Crystal record: NaZnP (F-43m)

NaZnP was modelled from LiZnP (F-43m) by replacing Li by Na.

We optimised the atoms and lattice with plane-wave PBEsol in VASP, keeping the symmetry. We then ran the hybrid HSE06@PBE (GPAW) on the result. For comparison we relaxed it with the machine-learned potential PET-OMat-S and r2SCAN (GPAW).

Computing times, on virtual CPUs of a shared Intel Xeon server
Method | k-points | One run
PBEsol (VASP) | 11×11×11 | not given
r2SCAN (GPAW) | 11×11×11 | 76 s on 2 CPUs
HSE06@PBE (GPAW) | 6×6×6 | 57 s on 2 CPUs
PET-OMat-S | n/a | under 1 s on 1 CPU
One run is the wall time to compute the 3-atom cell from scratch, at fixed geometry with those k-points, plus any analysis of its bands, orbitals and charges, which differs between methods.

The formation energy's elemental references include orthorhombic P.

Property | Method and value
Band gap (eV) | PBEsol gives 0.62, HSE06@PBE gives 1.44, r2SCAN gives 1.06
Formation energy (eV/atom) | PBEsol gives −0.224, PET-OMat-S gives −0.268
Volume per atom (Å³) | PBEsol gives 18.49, PET-OMat-S gives 19.33, r2SCAN gives 18.71
Bulk modulus (GPa) | PBEsol gives 55, PET-OMat-S gives 47
Harmonic-mean electron mass (m_e) | PBEsol gives 0.058
Harmonic-mean hole mass (m_e) | PBEsol gives 0.15
Shear modulus (GPa) | PBEsol gives 20, PET-OMat-S gives 16

In PBEsol the gap is direct; the valence edge is mainly P p; the conduction edge is mainly Zn s and P s.

A sample of this composition has been made, with a cell that fits P4/nmm (quoted by Charifi et al., 2014).

At 0 K, PBEsol finds no imaginary vibration at the zone centre.

data_NaZnP
_symmetry_space_group_name_H-M 'F-43m'
_symmetry_Int_Tables_number 216
_cell_length_a 6.054
_cell_length_b 6.054
_cell_length_c 6.054
_cell_angle_alpha 90
_cell_angle_beta 90
_cell_angle_gamma 90
loop_
_atom_site_label
_atom_site_fract_x
_atom_site_fract_y
_atom_site_fract_z
Na1 0.25 0.25 0.75
P1 0 0 0
Zn1 0.25 0.25 0.25